Relaxed structures: Cs3RbCl4

Biaxial strain was applied to Cs3RbCl4 in the (001) plane. Positive strain is tensile. The atoms and the rest of the lattice relaxed, so that the only stress is the imposed one.

Cs3RbCl4 (Cmmm), -1% biaxial strain in the (001) plane, relaxed in PBE (VASP):
{"group": "Cmmm", "cell": {"a": 8.236, "b": 16.463, "c": 4.171}, "sites": [["Cl", "8q", 0.2435, 0.3775, 0.5], ["Cs", "2a", 0, 0, 0], ["Cs", "4i", 0, 0.25, 0], ["Rb", "2b", 0, 0.5, 0]]}

Cs3RbCl4 (Cmmm), +1% biaxial strain in the (001) plane, relaxed in PBE (VASP):
{"group": "Cmmm", "cell": {"a": 8.403, "b": 16.796, "c": 4.144}, "sites": [["Cl", "8q", 0.2436, 0.3775, 0.5], ["Cs", "2a", 0, 0, 0], ["Cs", "4i", 0, 0.2505, 0], ["Rb", "2b", 0, 0.5, 0]]}

Cs3RbCl4 (Cmmm), +2% biaxial strain in the (001) plane, relaxed in PBE (VASP):
{"group": "Cmmm", "cell": {"a": 8.486, "b": 16.962, "c": 4.134}, "sites": [["Cl", "8q", 0.2436, 0.3774, 0.5], ["Cs", "2a", 0, 0, 0], ["Cs", "4i", 0, 0.2508, 0], ["Rb", "2b", 0, 0.5, 0]]}

Cs3RbCl4 (Cmmm), +2% biaxial strain in the (001) plane, other dimensions held, relaxed in PBE (VASP):
{"group": "Cmmm", "cell": {"a": 8.486, "b": 16.962, "c": 4.156}, "sites": [["Cl", "8q", 0.2437, 0.3774, 0.5], ["Cs", "2a", 0, 0, 0], ["Cs", "4i", 0, 0.2509, 0], ["Rb", "2b", 0, 0.5, 0]]}
